Relaxed structures: Pd2Au5Ag

In Pd2Au5Ag, one Ag atom in 4 was replaced by Cu or Cd. All runs used one cell of 32 atoms, in which the atoms and the lattice relaxed.

Pd2Au5Ag (Pbam), relaxed in HSE06:
{"group": "Pbam", "cell": {"a": 5.768, "b": 11.532, "c": 4.054}, "sites": [["Ag", "2b", 0, 0, 0.5], ["Au", "2d", 0, 0.5, 0.5], ["Au", "4g", 0.2493, 0.6249, 0], ["Au", "4h", 0.0009, 0.2494, 0.5], ["Pd", "4g", 0.2495, 0.3748, 0]]}

Cu substituting for Ag in Pd2Au5Ag (Pbam), 1 in 4, relaxed in r2SCAN:
{"group": "C2/m", "cell": {"a": 11.461, "b": 8.093, "c": 11.472, "beta": 90.15}, "sites": [["Ag", "2b", 0, 0.5, 0], ["Ag", "4i", 0.2495, 0.5, 0.4999], ["Au", "2c", 0, 0, 0.5], ["Au", "2d", 0, 0.5, 0.5], ["Au", "4i", 0.0003, 0.5, 0.7518], ["Au", "4i", 0.001, 0, 0.7556], ["Au", "4i", 0.2475, 0, 0.9994], ["Au", "4i", 0.2478, 0.5, 0.2499], ["Au", "4i", 0.2492, 0.5, 0.75], ["Au", "8j", 0.1223, 0.2459, 0.1214], ["Au", "8j", 0.1254, 0.249, 0.6248], ["Cu", "2a", 0, 0, 0], ["Pd", "8j", 0.1239, 0.2488, 0.3736], ["Pd", "8j", 0.1251, 0.247, 0.8765]]}

Cu substituting for Ag in Pd2Au5Ag (Pbam), 1 in 4, relaxed in PBEsol:
{"group": "C2/m", "cell": {"a": 11.348, "b": 8.015, "c": 11.349, "beta": 90.12}, "sites": [["Ag", "2b", 0, 0.5, 0], ["Ag", "4i", 0.2495, 0.5, 0.5], ["Au", "2c", 0, 0, 0.5], ["Au", "2d", 0, 0.5, 0.5], ["Au", "4i", 0.0001, 0.5, 0.7516], ["Au", "4i", 0.0006, 0, 0.7548], ["Au", "4i", 0.2478, 0, 0.9996], ["Au", "4i", 0.2483, 0.5, 0.2498], ["Au", "4i", 0.2491, 0.5, 0.7502], ["Au", "8j", 0.1227, 0.2464, 0.1218], ["Au", "8j", 0.1253, 0.2491, 0.6248], ["Cu", "2a", 0, 0, 0], ["Pd", "8j", 0.1243, 0.2489, 0.3737], ["Pd", "8j", 0.1248, 0.2471, 0.8764]]}

Cu substituting for Ag in Pd2Au5Ag (Pbam), 1 in 4, relaxed in HSE06:
{"group": "C2/m", "cell": {"a": 11.499, "b": 8.086, "c": 11.502, "beta": 90.09}, "sites": [["Ag", "2b", 0, 0.5, 0], ["Ag", "4i", 0.2495, 0.5, 0.5], ["Au", "2c", 0, 0, 0.5], ["Au", "2d", 0, 0.5, 0.5], ["Au", "4i", 0.0001, 0, 0.7546], ["Au", "4i", 0.0003, 0.5, 0.2485], ["Au", "4i", 0.2479, 0, 0.9996], ["Au", "4i", 0.2486, 0.5, 0.7504], ["Au", "4i", 0.2488, 0.5, 0.2496], ["Au", "8j", 0.1236, 0.2465, 0.1225], ["Au", "8j", 0.1246, 0.2491, 0.6255], ["Cu", "2a", 0, 0, 0], ["Pd", "8j", 0.1244, 0.2469, 0.8767], ["Pd", "8j", 0.1244, 0.249, 0.3739]]}

Cd substituting for Ag in Pd2Au5Ag (Pbam), 1 in 4, relaxed in r2SCAN:
{"group": "C2/m", "cell": {"a": 11.535, "b": 8.116, "c": 11.512, "beta": 90.62}, "sites": [["Ag", "2a", 0, 0, 0], ["Ag", "4i", 0.2498, 0.5, 0.5001], ["Au", "2c", 0, 0, 0.5], ["Au", "2d", 0, 0.5, 0.5], ["Au", "4i", 0.0005, 0, 0.7509], ["Au", "4i", 0.0015, 0.5, 0.7494], ["Au", "4i", 0.2486, 0, 0.2514], ["Au", "4i", 0.2486, 0, 0.0009], ["Au", "4i", 0.2488, 0.5, 0.2517], ["Au", "8j", 0.1248, 0.2497, 0.3758], ["Au", "8j", 0.1264, 0.2491, 0.8746], ["Cd", "2b", 0, 0.5, 0], ["Pd", "8j", 0.124, 0.2521, 0.1244], ["Pd", "8j", 0.1249, 0.2497, 0.6249]]}

Cd substituting for Ag in Pd2Au5Ag (Pbam), 1 in 4, relaxed in PBEsol:
{"group": "C2/m", "cell": {"a": 11.423, "b": 8.012, "c": 11.418, "beta": 90.56}, "sites": [["Ag", "2a", 0, 0, 0], ["Ag", "4i", 0.2498, 0.5, 0.5001], ["Au", "2c", 0, 0, 0.5], ["Au", "2d", 0, 0.5, 0.5], ["Au", "4i", 0.0008, 0, 0.7506], ["Au", "4i", 0.0017, 0.5, 0.7491], ["Au", "4i", 0.2484, 0.5, 0.2515], ["Au", "4i", 0.2485, 0, 0.2512], ["Au", "4i", 0.2487, 0, 0.0008], ["Au", "8j", 0.1247, 0.2497, 0.3758], ["Au", "8j", 0.1265, 0.249, 0.8744], ["Cd", "2b", 0, 0.5, 0], ["Pd", "8j", 0.1239, 0.2515, 0.1247], ["Pd", "8j", 0.1253, 0.2496, 0.6249]]}

Cd substituting for Ag in Pd2Au5Ag (Pbam), 1 in 4, relaxed in HSE06:
{"group": "C2/m", "cell": {"a": 11.574, "b": 8.104, "c": 11.541, "beta": 90.52}, "sites": [["Ag", "2a", 0, 0, 0], ["Ag", "4i", 0.2498, 0.5, 0.5002], ["Au", "2c", 0, 0, 0.5], ["Au", "2d", 0, 0.5, 0.5], ["Au", "4i", 0.0012, 0, 0.7505], ["Au", "4i", 0.0022, 0.5, 0.7491], ["Au", "4i", 0.2478, 0, 0.251], ["Au", "4i", 0.2481, 0.5, 0.2514], ["Au", "4i", 0.2486, 0, 0.0009], ["Au", "8j", 0.124, 0.2497, 0.3752], ["Au", "8j", 0.1272, 0.2492, 0.874], ["Cd", "2b", 0, 0.5, 0], ["Pd", "8j", 0.1234, 0.2524, 0.1242], ["Pd", "8j", 0.1254, 0.2497, 0.6249]]}
